Relaxed structures: H2CoO2

One point defect at a time was put into H2CoO2: H vacancy; Co vacancy. The perfect cell has 30 atoms. Its lattice was held, and the atoms relaxed.

H2CoO2 (C2/m), spin-polarized, relaxed in rVV10 (VASP):
{"group": "C2/m", "cell": {"a": 5.656, "b": 3.147, "c": 4.558, "beta": 90.9}, "sites": [["Co", "2a", 0, 0, 0], ["H", "4i", 0.1619, 0.5, 0.4432], ["O", "4i", 0.1662, 0.5, 0.2286]]}

H2CoO2 (C2/m), spin-polarized, relaxed in LDA+U (our DFT code):
{"group": "C2/m", "cell": {"a": 5.482, "b": 3.076, "c": 4.352, "beta": 90.73}, "sites": [["Co", "2a", 0, 0, 0], ["H", "4i", 0.1626, 0.5, 0.4605], ["O", "4i", 0.1663, 0.5, 0.2352]]}

A neutral H vacancy in H2CoO2 (C2/m), 30-atom cell, spin-polarized, relaxed in rVV10 (our DFT code) (doubtful):
29
Lattice="0 -5.6685 -0.0485 -4.7316 2.7944 -4.5517 4.7316 2.7944 -4.5517" pbc="T T T"
O -0.064 1.781 -8.12
H -1.692 -0.788 -7.211
H -0.264 1.626 -7.172
H 1.577 -0.928 -7.131
H -2.042 1.129 -6.529
H 1.577 1.152 -6.504
H 0.157 3.502 -6.526
O -1.618 0.931 -5.658
O 0.097 -2.047 -5.604
O 3.057 -2.047 -5.604
O -3.154 -1.923 -5.602
O 1.577 1.069 -5.528
Co 1.577 -2.858 -4.595
Co -3.154 -0.041 -4.554
Co -1.579 2.763 -4.563
Co 0.117 -0.11 -4.526
Co 3.038 -0.11 -4.526
O 1.577 -1.163 -3.64
O -1.513 -1.013 -3.568
O 0.114 1.908 -3.576
O 3.04 1.908 -3.576
O -3.154 1.846 -3.504
H 0.115 -3.583 -2.659
H -1.313 -1.168 -2.621
H 0.464 -1.665 -1.977
H -1.734 0.707 -1.975
H 1.577 0.802 -1.969
O 0.041 -1.864 -1.106
Co 0.001 -0.031 -0.011
